Relaxed structures: Ga3AlN4

One point defect at a time was put into Ga3AlN4: Al vacancy; Ga-on-Al antisite. The perfect cell has 32 atoms. Its lattice was held, and the atoms relaxed.

A neutral Al vacancy in Ga3AlN4 (C2/m), 32-atom cell, relaxed in PBE:
{"group": "P-1", "cell": {"a": 6.673, "b": 6.677, "c": 7.896, "alpha": 90.03, "beta": 114.99, "gamma": 107.47}, "sites": [["Al", "1g", 0, 0.5, 0.5], ["Al", "2i", 0.4953, 0.2451, 0.2473], ["Ga", "2i", 0.1206, 0.9426, 0.6972], ["Ga", "2i", 0.1216, 0.4234, 0.1859], ["Ga", "2i", 0.2452, 0.8758, 0.3682], ["Ga", "2i", 0.2458, 0.3682, 0.8801], ["Ga", "2i", 0.362, 0.8175, 0.0572], ["Ga", "2i", 0.3825, 0.3147, 0.5678], ["N", "2i", 0.0602, 0.2212, 0.5959], ["N", "2i", 0.0716, 0.6985, 0.1025], ["N", "2i", 0.185, 0.6574, 0.7715], ["N", "2i", 0.2057, 0.1685, 0.2996], ["N", "2i", 0.3082, 0.5959, 0.4788], ["N", "2i", 0.3367, 0.1065, 0.9714], ["N", "2i", 0.4409, 0.0255, 0.6587], ["N", "2i", 0.4428, 0.5203, 0.1606]]}

A neutral Ga-on-Al antisite in Ga3AlN4 (C2/m), 32-atom cell, relaxed in PBE:
{"group": "P-1", "cell": {"a": 6.673, "b": 6.677, "c": 7.896, "alpha": 90.03, "beta": 114.99, "gamma": 107.47}, "sites": [["Al", "1g", 0, 0.5, 0.5], ["Al", "2i", 0.4984, 0.7496, 0.7493], ["Ga", "1a", 0, 0, 0], ["Ga", "2i", 0.1248, 0.9388, 0.6879], ["Ga", "2i", 0.1249, 0.4375, 0.1903], ["Ga", "2i", 0.2502, 0.3758, 0.8749], ["Ga", "2i", 0.2507, 0.8748, 0.376], ["Ga", "2i", 0.3747, 0.8108, 0.0613], ["Ga", "2i", 0.377, 0.3127, 0.5631], ["N", "2i", 0.0616, 0.2227, 0.5922], ["N", "2i", 0.0638, 0.7181, 0.0932], ["N", "2i", 0.189, 0.6554, 0.7752], ["N", "2i", 0.1938, 0.1583, 0.2819], ["N", "2i", 0.3097, 0.595, 0.4747], ["N", "2i", 0.316, 0.0977, 0.9735], ["N", "2i", 0.4384, 0.5257, 0.159], ["N", "2i", 0.4391, 0.027, 0.6592]]}
